Trigonal Al4HfZrC5 from first principles

This crystal was built from Al4Zr2C5 (R-3m) by replacing 50% of the Zr by Hf in an ordered pattern.

Method
We optimised the atoms and lattice with plane-wave PBEsol, keeping the symmetry. For comparison we relaxed it with the machine-learned potential PET-MAD-S 1.6.

Computing times, on virtual CPUs of a shared Intel Xeon (Granite Rapids) server
Method | k-points | One run
PBEsol | 12×12×12 | 4.3 min on 1 CPU
r2SCAN+SOC | 12×12×12 | 13 min on 2 CPUs
PET-MAD-S 1.6 | n/a | under 1 s on 1 CPU
One run is the wall time to compute the 11-atom cell from scratch, at fixed geometry with those k-points, plus any analysis of its bands, orbitals and charges, which differs between methods.

The density of states is a broadened average over interpolated bands, and can be 20% or more from the value at the Fermi level itself. The formation energy's elemental references include diamond-cubic C.

Structure
The crystal is trigonal (R3m). Its primitive cell in POSCAR format:
Al4HfZrC5
1.0
1.6604 0.9586 13.5847
-1.6604 0.9586 13.5847
0 -1.9173 13.5847
C Al Hf Zr
5 4 1 1
Direct
0.7672 0.7672 0.7672
0.6361 0.6361 0.6361
0.4994 0.4994 0.4994
0.3641 0.3641 0.3641
0.2331 0.2331 0.2331
0.6895 0.6895 0.6895
0.5885 0.5885 0.5885
0.4117 0.4117 0.4117
0.3107 0.3107 0.3107
0.1339 0.1339 0.1339
0.8659 0.8659 0.8659

Properties
Property | PBEsol | PET-MAD-S 1.6
Formation energy (eV/atom) | −0.417 | −0.561
Volume per atom (Å³) | 11.79 | 11.92
Bulk modulus (GPa) | n/a | 177
Density of states within 0.4 eV of E_F (states/eV per atom) | 0.16 | n/a

It has no band gap in PBEsol, and the states at the Fermi level are mainly C p.

Stability
At 0 K, PET-MAD-S 1.6 finds no imaginary vibration at the zone centre.